Ga8B4AsPSb10 (Cm)

Ga8B4AsPSb10 was built from Ga4Al2AsSb5 (P3m1; itself made from GaSb by substitution) by replacing 50% of the As by P in an ordered pattern, then replacing Al by B.

Our DFT code relaxed the cell in r2SCAN, with our DFT code's soft PAW datasets, plane waves to 500 eV, Gaussian smearing of 0.1 eV. That geometry also served for the hybrid HSE06 (our DFT code).

Computing times, on virtual CPUs of a shared Intel Xeon server
Method | k-points | One run
r2SCAN (our DFT code) | 7×5×7 | 3.4 min on 16 CPUs
r2SCAN (VASP) | 7×5×7 | not given
HSE06 (our DFT code) | 4×3×4 | 2.1 min on 12 CPUs
One run is the wall time to compute the 24-atom cell from scratch, at fixed geometry with those k-points, plus any analysis of its bands, orbitals and charges, which differs between methods.

Spin-orbit coupling is left out of the properties listed below, though the crystal holds Sb. The formation energy's elemental references include orthorhombic P.

Property | r2SCAN | HSE06
Band gap (eV) | 0.00 | 0.17
Formation energy (eV/atom) | 0.044 | n/a
Volume per atom (Å³) | 23.90 | n/a

It has no band gap in r2SCAN.

At 0 K, the machine-learned potential PET-OMAD-S finds no imaginary vibration in a supercell of 48 atoms. In r2SCAN it is unstable against its elements.

The crystal is monoclinic, Cm (No. 8), with a = 40.780 Å, b = 4.061 Å, c = 7.030 Å, β = 99.9°. Its sites are B 2a (0.6686, 0, 0.336), 2a (0.1689, 0, 0.834), 2a (0.2424, 0, 0.243), 2a (0.7427, 0, 0.742); Ga 2a (0.0077, 0, 0.015), 2a (0.5081, 0, 0.501), 2a (0.0856, 0, 0.418), 2a (0.5872, 0, 0.921), 2a (0.3256, 0, 0.658), 2a (0.8254, 0, 0.160), 2a (0.9171, 0, 0.584), 2a (0.4158, 0, 0.082); P 2a (0.0269, 0, 0.360); As 2a (0.5267, 0, 0.860); Sb 2a (0.6117, 0, 0.280), 2a (0.1120, 0, 0.777), 2a (0.1857, 0, 0.186), 2a (0.6861, 0, 0.686), 2a (0.2599, 0, 0.593), 2a (0.7597, 0, 0.094), 2a (0.8516, 0, 0.518), 2a (0.3506, 0, 0.017), 2a (0.4422, 0, 0.440), 2a (0.9418, 0, 0.944).